Relaxed structures from a DFT study of Au on Al's site in Al2O3 (R-3c)

They can include metastable forms and reference structures, such as a clean host or a free molecule. Learned potentials proposed many of the starting structures, and made any amorphous part.

A periodic cell (Al31AuO48, net moment 2 μB), relaxed in HSE06:
80
Lattice="-4.7595 -8.2436 0 -9.5189 0 0 -4.7595 -2.7479 -8.6638" pbc="T T T"
Al -9.531 -8.201 -8.46
Al -7.17 -4.154 -8.46
Al -11.855 -4.132 -8.461
Al -14.278 -8.244 -8.434
O -13.4 -9.601 -7.586
O -8.479 -9.431 -7.645
O -11.167 -8.365 -7.586
O -15.893 -8.324 -7.587
O -13.541 -6.804 -7.587
O -8.783 -6.736 -7.602
O -10.962 -5.512 -7.602
O -6.208 -5.488 -7.586
O -13.446 -4.429 -7.645
O -8.811 -4.237 -7.601
O -11.18 -2.632 -7.586
O -6.631 -2.627 -7.646
Al -11.891 -6.873 -6.752
Al -7.139 -6.862 -6.752
Al -9.525 -2.752 -6.752
Au -4.759 -2.748 -6.811
Al -16.62 -9.583 -6.269
Al -11.947 -9.602 -6.269
Al -14.267 -5.546 -6.269
Al -9.519 -5.496 -6.274
O -14.992 -9.727 -5.417
O -12.638 -8.121 -5.417
O -7.869 -8.125 -5.419
O -15.205 -6.885 -5.416
O -10.441 -6.865 -5.426
O -12.62 -5.612 -5.419
O -7.872 -5.611 -5.426
O -10.244 -4.014 -5.427
O -8.068 -2.753 -5.418
O -10.344 -9.673 -5.316
O -5.489 -4.123 -5.316
O -12.723 -2.693 -5.316
Al -14.278 -8.244 -4.571
Al -9.515 -8.215 -4.566
Al -11.875 -4.141 -4.565
Al -7.166 -4.133 -4.566
Al -11.903 -6.872 -4.101
Al -7.136 -6.872 -4.101
Al -9.518 -2.744 -4.101
Al -4.759 -2.748 -4.077
O -6.214 -8.244 -3.255
O -13.551 -6.983 -3.254
O -8.793 -6.974 -3.266
O -11.163 -5.384 -3.266
O -8.6 -4.128 -3.266
O -3.825 -4.117 -3.251
O -6.411 -2.873 -3.251
O -8.791 -1.258 -3.254
O -4.04 -1.254 -3.251
O -10.987 -8.228 -3.235
O -6.419 -5.4 -3.235
O -11.15 -2.858 -3.234
Al -9.519 -5.496 -2.42
Al -4.748 -5.496 -2.425
Al -7.144 -1.384 -2.426
Al -2.385 -1.365 -2.425
Al -14.278 -8.244 -1.922
Al -9.529 -8.244 -1.941
Al -11.893 -4.113 -1.941
Al -7.134 -4.132 -1.942
O -12.631 -8.358 -1.075
O -7.888 -8.357 -1.13
O -10.246 -6.755 -1.1
O -5.485 -6.762 -1.075
O -12.811 -5.479 -1.129
O -8.065 -5.497 -1.099
O -10.244 -4.238 -1.1
O -5.484 -4.233 -1.096
O -7.857 -2.654 -1.131
O -3.112 -2.635 -1.097
O -10.44 -1.37 -1.075
O -5.681 -1.379 -1.097
Al -7.166 -6.872 -0.275
Al -11.885 -6.845 -0.274
Al -9.503 -2.772 -0.275
Al -4.759 -2.748 -0.25

A periodic cell (Al31AuO48, charge -1, net moment 1 μB), relaxed in HSE06:
80
Lattice="-4.7595 -8.2436 0 -9.5189 0 0 -4.7595 -2.7479 -8.6638" pbc="T T T"
Al -9.525 -8.21 -8.45
Al -7.189 -4.155 -8.452
Al -11.848 -4.128 -8.46
Al -14.278 -8.224 -8.429
O -13.425 -4.445 -7.658
O -13.444 -9.566 -7.573
O -8.41 -9.369 -7.638
O -11.171 -8.367 -7.59
O -15.866 -8.307 -7.584
O -13.538 -6.793 -7.586
O -8.781 -6.733 -7.598
O -10.968 -5.521 -7.603
O -6.211 -5.486 -7.585
O -8.84 -4.247 -7.601
O -11.173 -2.636 -7.582
O -6.796 -2.638 -7.633
Au -4.778 -2.728 -7.007
Al -11.9 -6.879 -6.75
Al -7.127 -6.874 -6.75
Al -9.523 -2.74 -6.747
Al -11.932 -9.624 -6.27
Al -14.271 -5.499 -6.253
Al -9.518 -5.496 -6.272
Al -16.657 -9.627 -6.237
O -14.995 -9.729 -5.404
O -10.322 -9.675 -5.359
O -12.634 -8.128 -5.414
O -7.861 -8.119 -5.412
O -15.198 -6.878 -5.411
O -10.44 -6.868 -5.428
O -12.613 -5.614 -5.414
O -7.868 -5.61 -5.425
O -10.238 -4.019 -5.417
O -8.079 -2.751 -5.4
O -5.488 -4.135 -5.291
O -12.672 -2.687 -5.228
Al -14.279 -8.245 -4.575
Al -9.518 -8.235 -4.58
Al -11.873 -4.129 -4.556
Al -7.143 -4.131 -4.569
Al -4.735 -2.762 -4.182
Al -11.902 -6.87 -4.103
Al -7.137 -6.873 -4.101
Al -9.513 -2.746 -4.094
O -6.212 -8.246 -3.252
O -8.798 -6.972 -3.274
O -11.156 -5.387 -3.265
O -8.593 -4.134 -3.263
O -6.399 -2.873 -3.262
O -4.054 -1.253 -3.258
O -10.993 -8.23 -3.24
O -13.551 -6.983 -3.25
O -6.423 -5.416 -3.213
O -3.818 -4.12 -3.24
O -11.117 -2.862 -3.188
O -8.788 -1.255 -3.247
Al -9.515 -5.499 -2.418
Al -4.742 -5.49 -2.424
Al -7.136 -1.396 -2.433
Al -2.397 -1.367 -2.432
Al -9.537 -8.248 -1.96
Al -14.277 -8.245 -1.913
Al -11.893 -4.109 -1.943
Al -7.129 -4.136 -1.95
O -7.903 -8.359 -1.157
O -12.624 -8.353 -1.07
O -10.246 -6.756 -1.11
O -5.487 -6.77 -1.058
O -12.807 -5.476 -1.137
O -8.067 -5.497 -1.097
O -10.241 -4.238 -1.097
O -5.484 -4.238 -1.092
O -7.855 -2.658 -1.143
O -3.118 -2.635 -1.09
O -10.444 -1.364 -1.063
O -5.683 -1.381 -1.099
Al -7.194 -6.887 -0.261
Al -11.868 -6.828 -0.258
Al -9.499 -2.77 -0.268
Al -4.766 -2.754 -0.248

A periodic cell (Al31AuO48, charge -2), relaxed in HSE06:
80
Lattice="-4.7595 -8.2436 0 -9.5189 0 0 -4.7595 -2.7479 -8.6638" pbc="T T T"
Al -14.283 -8.252 -8.422
Al -9.536 -8.205 -8.426
Al -7.179 -4.162 -8.427
Al -11.86 -4.142 -8.426
O -13.453 -9.584 -7.574
O -8.392 -9.275 -7.598
O -11.179 -8.366 -7.577
O -15.851 -8.304 -7.574
O -13.545 -6.866 -7.576
O -8.778 -6.721 -7.587
O -10.954 -5.539 -7.587
O -6.215 -5.505 -7.577
O -13.359 -4.596 -7.598
O -8.841 -4.246 -7.587
O -11.178 -2.636 -7.577
O -6.821 -2.636 -7.6
Au -4.764 -2.751 -7.419
Al -11.925 -6.889 -6.735
Al -7.123 -6.89 -6.735
Al -9.524 -2.732 -6.735
Al -9.524 -5.504 -6.261
Al -11.863 -9.65 -6.229
Al -16.706 -9.65 -6.227
Al -14.284 -5.454 -6.228
O -15.018 -9.735 -5.394
O -12.634 -8.147 -5.395
O -7.86 -8.118 -5.383
O -15.2 -6.875 -5.395
O -10.442 -6.873 -5.41
O -12.62 -5.64 -5.384
O -7.879 -5.615 -5.41
O -10.252 -4.025 -5.41
O -8.093 -2.755 -5.383
O -10.34 -9.658 -5.276
O -5.52 -4.134 -5.275
O -12.714 -2.721 -5.275
Al -14.284 -8.251 -4.571
Al -9.528 -8.248 -4.559
Al -11.899 -4.129 -4.558
Al -7.146 -4.135 -4.558
Al -4.765 -2.756 -4.268
Al -11.907 -6.879 -4.089
Al -7.142 -6.879 -4.088
Al -9.524 -2.752 -4.088
O -8.804 -6.976 -3.255
O -11.161 -5.39 -3.256
O -8.608 -4.142 -3.256
O -6.218 -8.254 -3.238
O -11.001 -8.217 -3.196
O -13.559 -6.991 -3.237
O -6.436 -5.424 -3.196
O -3.829 -4.121 -3.244
O -11.135 -2.868 -3.195
O -6.415 -2.883 -3.243
O -8.796 -1.263 -3.237
O -4.051 -1.261 -3.244
Al -9.524 -5.503 -2.406
Al -4.75 -5.488 -2.42
Al -7.138 -1.403 -2.42
Al -2.407 -1.377 -2.42
Al -14.284 -8.252 -1.894
Al -9.54 -8.258 -1.945
Al -11.902 -4.113 -1.945
Al -7.131 -4.14 -1.945
O -12.618 -8.357 -1.07
O -7.902 -8.365 -1.14
O -10.252 -6.761 -1.095
O -5.508 -6.757 -1.071
O -12.813 -5.479 -1.139
O -8.072 -5.506 -1.095
O -10.248 -4.246 -1.095
O -5.487 -4.238 -1.078
O -7.86 -2.669 -1.14
O -3.121 -2.642 -1.078
O -10.449 -1.398 -1.07
O -5.687 -1.389 -1.077
Al -7.208 -6.886 -0.231
Al -11.879 -6.817 -0.23
Al -9.485 -2.808 -0.229
Al -4.765 -2.755 -0.233

A periodic cell (Al31AuO48, charge -3, net moment 1 μB), relaxed in HSE06:
80
Lattice="-4.7595 -8.2436 0 -9.5189 0 0 -4.7595 -2.7479 -8.6638" pbc="T T T"
Al -14.282 -8.251 -8.44
Al -9.546 -8.234 -8.412
Al -7.151 -4.157 -8.413
Al -11.879 -4.119 -8.412
Au -4.762 -2.749 -7.659
O -13.477 -9.567 -7.581
O -11.196 -8.354 -7.577
O -15.823 -8.288 -7.58
O -13.546 -6.895 -7.581
O -8.785 -6.717 -7.588
O -10.949 -5.534 -7.588
O -6.218 -5.525 -7.577
O -8.84 -4.253 -7.588
O -11.157 -2.627 -7.577
O -8.347 -9.193 -7.541
O -13.314 -4.671 -7.544
O -6.91 -2.639 -7.545
Al -11.938 -6.873 -6.742
Al -7.13 -6.91 -6.742
Al -9.503 -2.728 -6.742
Al -9.525 -5.503 -6.272
Al -16.709 -9.662 -6.217
Al -11.848 -9.647 -6.22
Al -14.293 -5.444 -6.219
O -15.023 -9.734 -5.387
O -12.632 -8.153 -5.387
O -7.847 -8.112 -5.363
O -15.196 -6.87 -5.387
O -10.439 -6.871 -5.414
O -12.621 -5.652 -5.364
O -7.882 -5.612 -5.414
O -10.252 -4.029 -5.414
O -8.104 -2.747 -5.364
O -10.317 -9.658 -5.297
O -5.53 -4.115 -5.296
O -12.724 -2.739 -5.294
Al -9.523 -8.246 -4.562
Al -11.9 -4.133 -4.561
Al -7.149 -4.132 -4.562
Al -14.284 -8.251 -4.545
Al -4.765 -2.756 -4.295
Al -11.908 -6.885 -4.088
Al -7.137 -6.877 -4.088
Al -9.528 -2.749 -4.088
O -8.797 -6.973 -3.253
O -11.162 -5.397 -3.253
O -8.614 -4.139 -3.254
O -3.837 -4.126 -3.251
O -6.415 -2.873 -3.251
O -4.042 -1.266 -3.251
O -6.22 -8.253 -3.24
O -10.975 -8.222 -3.224
O -13.557 -6.99 -3.239
O -6.446 -5.399 -3.224
O -11.152 -2.889 -3.222
O -8.796 -1.266 -3.239
Al -9.524 -5.503 -2.405
Al -4.763 -5.487 -2.426
Al -7.132 -1.392 -2.425
Al -2.4 -1.388 -2.426
Al -9.533 -8.261 -1.944
Al -11.909 -4.118 -1.943
Al -7.133 -4.131 -1.944
Al -14.284 -8.251 -1.823
O -12.536 -8.343 -1.155
O -5.562 -6.694 -1.157
O -10.478 -1.474 -1.153
O -7.893 -8.368 -1.138
O -10.251 -6.761 -1.103
O -12.821 -5.486 -1.138
O -8.073 -5.505 -1.103
O -10.248 -4.247 -1.103
O -5.493 -4.226 -1.08
O -7.863 -2.659 -1.139
O -3.129 -2.653 -1.081
O -5.674 -1.391 -1.08
Al -7.21 -6.89 -0.212
Al -11.881 -6.814 -0.21
Al -9.482 -2.806 -0.211
Al -4.766 -2.756 -0.231

A periodic cell (Al31AuO48, charge -4), relaxed in HSE06:
80
Lattice="-4.7595 -8.2436 0 -9.5189 0 0 -4.7595 -2.7479 -8.6638" pbc="T T T"
Al -7.128 -4.122 -8.526
Al -14.295 -8.271 -8.435
Al -11.887 -4.154 -8.422
Al -9.417 -8.191 -8.169
O -8.781 -6.519 -7.781
O -6.607 -2.628 -7.664
Au -9.125 -10.463 -7.609
O -13.387 -9.593 -7.604
O -15.915 -8.374 -7.607
O -11.19 -8.314 -7.584
O -13.578 -6.842 -7.579
O -10.994 -5.518 -7.587
O -6.23 -5.512 -7.591
O -13.455 -4.464 -7.598
O -8.798 -4.175 -7.63
O -11.091 -2.692 -7.621
Al -7.193 -6.881 -6.826
Al -9.506 -2.724 -6.766
Al -11.945 -6.876 -6.732
O -8.481 -8.163 -6.386
Al -11.822 -9.691 -6.281
Al -9.535 -5.477 -6.342
Al -14.313 -5.432 -6.264
Al -16.777 -9.607 -6.065
O -14.971 -9.756 -5.425
O -12.625 -8.164 -5.425
O -15.253 -6.944 -5.415
O -10.466 -6.836 -5.429
O -7.905 -5.707 -5.442
O -12.649 -5.65 -5.406
O -10.246 -4.042 -5.423
O -8.065 -2.805 -5.439
O -10.35 -9.707 -5.277
O -5.55 -4.141 -5.313
O -12.752 -2.813 -5.261
Al -9.415 -8.264 -4.76
Al -11.899 -4.172 -4.556
Al -7.163 -4.204 -4.582
O -7.588 -8.659 -4.494
Al -14.236 -8.266 -4.541
Al -4.805 -2.804 -4.243
Al -11.87 -6.898 -4.101
Al -9.505 -2.772 -4.126
Al -7.075 -6.96 -4.007
O -8.812 -6.981 -3.268
O -11.155 -5.388 -3.258
O -8.623 -4.174 -3.283
O -6.461 -2.935 -3.267
O -8.738 -1.32 -3.293
O -10.998 -8.227 -3.233
O -13.48 -6.967 -3.242
O -6.439 -5.437 -3.228
O -3.825 -4.176 -3.226
O -11.126 -2.855 -3.236
O -5.984 -8.209 -3.103
O -4.256 -1.467 -3.073
Al -2.482 -1.292 -2.724
Al -7.116 -1.421 -2.46
Al -9.527 -5.524 -2.41
Al -4.745 -5.513 -2.342
Al -9.565 -8.285 -2.001
Al -7.127 -4.151 -1.953
Al -11.905 -4.091 -1.933
Al -14.242 -8.255 -1.832
O -12.55 -8.42 -1.178
O -7.88 -8.345 -1.215
O -5.552 -6.732 -1.172
O -10.253 -6.776 -1.104
O -12.788 -5.48 -1.055
O -8.077 -5.505 -1.103
O -10.246 -4.25 -1.097
O -5.494 -4.22 -1.119
O -7.865 -2.701 -1.127
O -3.069 -2.61 -1.126
O -5.723 -1.389 -1.077
O -10.366 -1.389 -1.018
Al -4.747 -2.714 -0.363
Al -7.144 -6.88 -0.273
Al -11.889 -6.912 -0.202
Al -9.485 -2.78 -0.226

A periodic cell (Al31AuO48, charge +2), relaxed in DD-RSH-CAM:
80
Lattice="-4.7595 -8.2436 0 -9.5189 0 0 -4.7595 -2.7479 -8.6638" pbc="T T T"
Al -9.546 -8.203 -8.453
Al -7.159 -4.17 -8.453
Al -11.844 -4.12 -8.454
Al -14.275 -8.246 -8.434
O -13.357 -9.627 -7.588
O -8.581 -9.559 -7.578
O -11.174 -8.377 -7.576
O -15.93 -8.347 -7.589
O -13.538 -6.759 -7.589
O -8.793 -6.753 -7.587
O -10.965 -5.496 -7.587
O -6.192 -5.494 -7.576
O -13.501 -4.278 -7.577
O -8.789 -4.242 -7.586
O -6.466 -2.656 -7.579
O -11.181 -2.619 -7.577
Al -11.873 -6.866 -6.744
Al -7.153 -6.855 -6.744
Al -9.522 -2.773 -6.743
Au -4.756 -2.75 -6.643
Al -12.002 -9.577 -6.269
Al -16.566 -9.549 -6.27
Al -14.26 -5.611 -6.269
Al -9.516 -5.498 -6.261
O -14.983 -9.731 -5.411
O -10.301 -9.727 -5.385
O -12.638 -8.117 -5.41
O -7.865 -8.134 -5.417
O -15.207 -6.892 -5.409
O -10.44 -6.872 -5.419
O -12.624 -5.612 -5.417
O -7.863 -5.612 -5.419
O -5.461 -4.062 -5.384
O -10.246 -4.012 -5.419
O -8.059 -2.751 -5.417
O -12.787 -2.703 -5.385
Al -14.275 -8.246 -4.545
Al -9.487 -8.184 -4.544
Al -11.857 -4.181 -4.543
Al -7.205 -4.13 -4.543
Al -11.9 -6.887 -4.089
Al -7.121 -6.867 -4.089
Al -9.527 -2.739 -4.09
Al -4.757 -2.75 -3.892
O -10.96 -8.258 -3.264
O -6.404 -5.368 -3.265
O -11.183 -2.866 -3.264
O -6.208 -8.243 -3.242
O -13.546 -6.989 -3.242
O -8.777 -6.981 -3.249
O -11.171 -5.395 -3.248
O -8.601 -4.116 -3.249
O -3.827 -4.136 -3.235
O -6.422 -2.863 -3.234
O -8.793 -1.26 -3.242
O -4.02 -1.251 -3.235
Al -9.516 -5.498 -2.415
Al -4.76 -5.518 -2.407
Al -7.152 -1.363 -2.408
Al -2.358 -1.369 -2.407
Al -14.276 -8.246 -1.917
Al -9.507 -8.244 -1.911
Al -11.899 -4.133 -1.911
Al -7.143 -4.117 -1.911
O -12.621 -8.358 -1.072
O -7.856 -8.363 -1.077
O -10.234 -6.759 -1.091
O -5.489 -6.76 -1.072
O -12.826 -5.504 -1.077
O -8.066 -5.489 -1.09
O -10.249 -4.248 -1.091
O -5.487 -4.236 -1.086
O -7.867 -2.629 -1.078
O -3.106 -2.642 -1.086
O -10.439 -1.38 -1.071
O -5.677 -1.375 -1.086
Al -11.87 -6.87 -0.283
Al -7.152 -6.851 -0.284
Al -9.527 -2.775 -0.284
Al -4.757 -2.75 -0.235

A periodic cell (Al31AuO48, charge +1, net moment 1 μB), relaxed in DD-RSH-CAM:
80
Lattice="-4.7595 -8.2436 0 -9.5189 0 0 -4.7595 -2.7479 -8.6638" pbc="T T T"
Al -9.549 -8.211 -8.462
Al -11.851 -4.123 -8.468
Al -7.181 -4.148 -8.461
Al -14.291 -8.237 -8.439
O -13.412 -9.595 -7.59
O -8.555 -9.541 -7.615
O -11.182 -8.365 -7.595
O -15.932 -8.346 -7.59
O -13.545 -6.76 -7.597
O -8.797 -6.752 -7.598
O -10.972 -5.501 -7.602
O -6.203 -5.487 -7.59
O -13.488 -4.308 -7.621
O -8.817 -4.244 -7.6
O -11.189 -2.629 -7.577
O -6.632 -2.62 -7.648
Al -11.881 -6.869 -6.756
Al -7.151 -6.86 -6.757
Al -9.528 -2.761 -6.75
Au -4.75 -2.756 -6.71
Al -11.987 -9.594 -6.306
Al -14.261 -5.588 -6.281
Al -9.518 -5.494 -6.274
Al -16.591 -9.581 -6.246
O -14.979 -9.73 -5.411
O -10.291 -9.714 -5.418
O -12.634 -8.12 -5.426
O -7.867 -8.127 -5.427
O -15.204 -6.888 -5.423
O -10.441 -6.869 -5.432
O -12.621 -5.609 -5.425
O -7.861 -5.608 -5.433
O -5.458 -4.068 -5.401
O -10.234 -4.014 -5.421
O -8.063 -2.748 -5.424
O -12.695 -2.684 -5.259
Al -14.271 -8.245 -4.564
Al -9.498 -8.201 -4.569
Al -7.177 -4.122 -4.567
Al -11.851 -4.157 -4.548
Al -11.9 -6.878 -4.107
Al -7.127 -6.867 -4.105
Al -9.518 -2.74 -4.095
Al -4.718 -2.75 -3.985
O -10.969 -8.251 -3.275
O -6.209 -8.242 -3.259
O -13.545 -6.987 -3.256
O -8.787 -6.975 -3.272
O -11.165 -5.391 -3.261
O -6.404 -5.375 -3.271
O -8.589 -4.119 -3.261
O -6.399 -2.865 -3.265
O -8.788 -1.257 -3.253
O -3.822 -4.136 -3.234
O -11.147 -2.869 -3.221
O -4.035 -1.244 -3.249
Al -9.515 -5.498 -2.423
Al -4.754 -5.511 -2.418
Al -7.143 -1.375 -2.429
Al -2.37 -1.364 -2.42
Al -14.276 -8.244 -1.928
Al -9.525 -8.243 -1.94
Al -11.897 -4.124 -1.921
Al -7.139 -4.125 -1.935
O -12.622 -8.358 -1.084
O -7.887 -8.362 -1.131
O -10.249 -6.758 -1.106
O -5.492 -6.759 -1.088
O -12.825 -5.497 -1.095
O -8.071 -5.495 -1.106
O -10.247 -4.246 -1.091
O -5.49 -4.237 -1.097
O -7.865 -2.638 -1.11
O -3.114 -2.637 -1.092
O -10.446 -1.365 -1.077
O -5.686 -1.377 -1.101
Al -11.883 -6.864 -0.274
Al -7.172 -6.874 -0.291
Al -9.526 -2.76 -0.287
Al -4.764 -2.752 -0.249

A periodic cell (Al31AuO48, net moment 2 μB), relaxed in DD-RSH-CAM:
80
Lattice="-4.7595 -8.2436 0 -9.5189 0 0 -4.7595 -2.7479 -8.6638" pbc="T T T"
Al -9.529 -8.202 -8.46
Al -7.17 -4.151 -8.461
Al -11.857 -4.133 -8.461
Al -14.278 -8.244 -8.431
O -8.48 -9.438 -7.65
O -13.452 -4.424 -7.65
O -6.623 -2.624 -7.651
O -13.398 -9.601 -7.586
O -11.168 -8.365 -7.586
O -15.893 -8.325 -7.586
O -13.542 -6.802 -7.587
O -8.785 -6.735 -7.601
O -10.96 -5.511 -7.601
O -6.207 -5.489 -7.586
O -8.811 -4.239 -7.6
O -11.18 -2.63 -7.586
Al -11.891 -6.873 -6.752
Al -7.139 -6.862 -6.752
Al -9.525 -2.752 -6.751
Au -4.759 -2.748 -6.801
Al -16.619 -9.583 -6.271
Al -11.949 -9.602 -6.271
Al -14.267 -5.548 -6.271
Al -9.519 -5.496 -6.274
O -14.991 -9.729 -5.416
O -12.637 -8.12 -5.416
O -7.867 -8.124 -5.419
O -15.207 -6.885 -5.416
O -10.443 -6.865 -5.425
O -12.62 -5.614 -5.419
O -7.87 -5.614 -5.425
O -10.243 -4.012 -5.426
O -8.07 -2.752 -5.418
O -10.338 -9.676 -5.321
O -5.49 -4.117 -5.321
O -12.729 -2.697 -5.321
Al -14.278 -8.244 -4.571
Al -9.516 -8.215 -4.565
Al -11.874 -4.141 -4.565
Al -7.166 -4.134 -4.565
Al -11.903 -6.871 -4.101
Al -7.136 -6.872 -4.101
Al -9.518 -2.744 -4.101
Al -4.759 -2.748 -4.07
O -6.212 -8.245 -3.256
O -13.552 -6.984 -3.255
O -8.795 -6.977 -3.266
O -11.164 -5.381 -3.266
O -8.597 -4.128 -3.266
O -3.822 -4.116 -3.25
O -6.412 -2.875 -3.25
O -8.792 -1.256 -3.255
O -10.984 -8.229 -3.235
O -6.419 -5.397 -3.235
O -11.152 -2.859 -3.235
O -4.042 -1.251 -3.25
Al -9.519 -5.496 -2.419
Al -4.747 -5.496 -2.424
Al -7.145 -1.385 -2.425
Al -2.385 -1.363 -2.424
Al -14.278 -8.244 -1.924
Al -9.531 -8.244 -1.941
Al -11.892 -4.112 -1.941
Al -7.133 -4.133 -1.941
O -12.63 -8.36 -1.077
O -7.888 -8.359 -1.13
O -10.247 -6.753 -1.099
O -5.484 -6.76 -1.078
O -12.812 -5.477 -1.13
O -8.067 -5.499 -1.099
O -10.242 -4.239 -1.099
O -5.482 -4.236 -1.095
O -7.856 -2.654 -1.131
O -3.111 -2.632 -1.095
O -10.443 -1.37 -1.077
O -5.685 -1.379 -1.095
Al -7.165 -6.873 -0.274
Al -11.887 -6.845 -0.273
Al -9.502 -2.77 -0.273
Al -4.759 -2.748 -0.248

A periodic cell (Al31AuO48, charge -1, net moment 1 μB), relaxed in DD-RSH-CAM:
80
Lattice="-4.7595 -8.2436 0 -9.5189 0 0 -4.7595 -2.7479 -8.6638" pbc="T T T"
Al -9.521 -8.21 -8.452
Al -11.849 -4.131 -8.461
Al -7.191 -4.149 -8.452
Al -14.28 -8.223 -8.425
O -13.427 -4.444 -7.667
O -13.447 -9.564 -7.573
O -8.414 -9.383 -7.647
O -11.171 -8.368 -7.59
O -15.87 -8.306 -7.586
O -13.538 -6.794 -7.586
O -8.783 -6.733 -7.598
O -10.965 -5.521 -7.602
O -6.209 -5.483 -7.584
O -8.841 -4.25 -7.6
O -11.175 -2.635 -7.581
O -6.797 -2.63 -7.645
Au -4.773 -2.734 -6.984
Al -11.9 -6.879 -6.75
Al -7.126 -6.872 -6.75
Al -9.524 -2.739 -6.747
Al -11.933 -9.624 -6.272
Al -14.27 -5.502 -6.254
Al -9.518 -5.495 -6.272
Al -16.656 -9.626 -6.237
O -14.993 -9.731 -5.404
O -10.319 -9.676 -5.359
O -12.634 -8.126 -5.414
O -7.861 -8.117 -5.414
O -15.201 -6.879 -5.411
O -10.442 -6.867 -5.428
O -12.612 -5.616 -5.413
O -7.866 -5.611 -5.424
O -10.237 -4.017 -5.416
O -8.081 -2.751 -5.402
O -5.488 -4.128 -5.298
O -12.668 -2.688 -5.222
Al -14.279 -8.245 -4.575
Al -9.52 -8.236 -4.579
Al -11.87 -4.128 -4.554
Al -7.141 -4.131 -4.57
Al -4.732 -2.761 -4.178
Al -11.901 -6.869 -4.104
Al -7.138 -6.873 -4.102
Al -9.512 -2.746 -4.095
O -6.211 -8.246 -3.253
O -13.552 -6.984 -3.251
O -8.801 -6.974 -3.275
O -11.156 -5.383 -3.264
O -8.59 -4.136 -3.264
O -6.401 -2.877 -3.263
O -4.054 -1.248 -3.258
O -10.992 -8.231 -3.238
O -6.421 -5.413 -3.214
O -3.814 -4.122 -3.239
O -11.119 -2.862 -3.187
O -8.788 -1.254 -3.248
Al -9.515 -5.499 -2.416
Al -4.739 -5.49 -2.423
Al -7.136 -1.399 -2.432
Al -2.397 -1.364 -2.43
Al -9.539 -8.247 -1.962
Al -7.128 -4.138 -1.951
Al -14.277 -8.245 -1.917
Al -11.892 -4.106 -1.942
O -7.906 -8.36 -1.16
O -12.625 -8.357 -1.071
O -10.248 -6.753 -1.11
O -5.484 -6.771 -1.058
O -12.807 -5.474 -1.137
O -8.07 -5.499 -1.097
O -10.239 -4.238 -1.095
O -5.481 -4.241 -1.091
O -7.853 -2.66 -1.146
O -3.117 -2.631 -1.087
O -10.446 -1.361 -1.063
O -5.687 -1.383 -1.098
Al -7.197 -6.888 -0.261
Al -11.871 -6.829 -0.257
Al -9.497 -2.768 -0.267
Al -4.766 -2.754 -0.245

A periodic cell (Al31AuO48, charge -2), relaxed in DD-RSH-CAM:
80
Lattice="-4.7595 -8.2436 0 -9.5189 0 0 -4.7595 -2.7479 -8.6638" pbc="T T T"
Al -14.283 -8.251 -8.419
Al -9.528 -8.202 -8.427
Al -7.184 -4.156 -8.427
Al -11.861 -4.149 -8.426
O -13.458 -9.583 -7.578
O -8.384 -9.275 -7.613
O -11.176 -8.371 -7.576
O -15.849 -8.299 -7.578
O -13.542 -6.87 -7.579
O -8.778 -6.718 -7.586
O -10.951 -5.541 -7.586
O -6.213 -5.499 -7.576
O -13.363 -4.603 -7.612
O -8.843 -4.248 -7.586
O -11.184 -2.636 -7.576
O -6.825 -2.629 -7.614
Au -4.764 -2.751 -7.392
Al -11.924 -6.893 -6.737
Al -7.12 -6.888 -6.736
Al -9.527 -2.73 -6.736
Al -9.524 -5.503 -6.262
Al -11.863 -9.653 -6.23
Al -16.71 -9.648 -6.229
Al -14.281 -5.452 -6.23
O -15.016 -9.737 -5.395
O -12.633 -8.146 -5.396
O -7.861 -8.116 -5.386
O -15.202 -6.875 -5.396
O -10.444 -6.873 -5.409
O -12.617 -5.64 -5.386
O -7.878 -5.617 -5.409
O -10.252 -4.023 -5.41
O -8.095 -2.758 -5.386
O -10.343 -9.657 -5.268
O -5.519 -4.137 -5.267
O -12.712 -2.719 -5.267
Al -14.284 -8.251 -4.573
Al -9.53 -8.248 -4.556
Al -11.898 -4.127 -4.556
Al -7.145 -4.137 -4.556
Al -4.766 -2.756 -4.268
Al -11.907 -6.877 -4.091
Al -7.144 -6.88 -4.091
Al -9.523 -2.753 -4.09
O -8.806 -6.977 -3.256
O -11.161 -5.387 -3.256
O -8.606 -4.144 -3.257
O -6.216 -8.253 -3.239
O -11.003 -8.219 -3.194
O -13.56 -6.993 -3.239
O -6.435 -5.425 -3.193
O -3.822 -4.124 -3.242
O -11.136 -2.866 -3.193
O -6.421 -2.887 -3.242
O -8.797 -1.262 -3.239
O -4.051 -1.253 -3.243
Al -9.524 -5.503 -2.405
Al -4.745 -5.489 -2.417
Al -7.141 -1.406 -2.417
Al -2.408 -1.373 -2.417
Al -14.284 -8.252 -1.903
Al -9.543 -8.257 -1.947
Al -11.9 -4.11 -1.947
Al -7.13 -4.143 -1.946
O -12.626 -8.363 -1.064
O -7.907 -8.366 -1.143
O -10.254 -6.758 -1.096
O -5.499 -6.762 -1.065
O -12.811 -5.474 -1.143
O -8.075 -5.509 -1.096
O -10.245 -4.247 -1.096
O -5.484 -4.242 -1.076
O -7.857 -2.673 -1.143
O -3.12 -2.637 -1.076
O -10.449 -1.388 -1.064
O -5.692 -1.39 -1.075
Al -7.211 -6.888 -0.232
Al -11.878 -6.814 -0.231
Al -9.482 -2.81 -0.23
Al -4.765 -2.756 -0.23
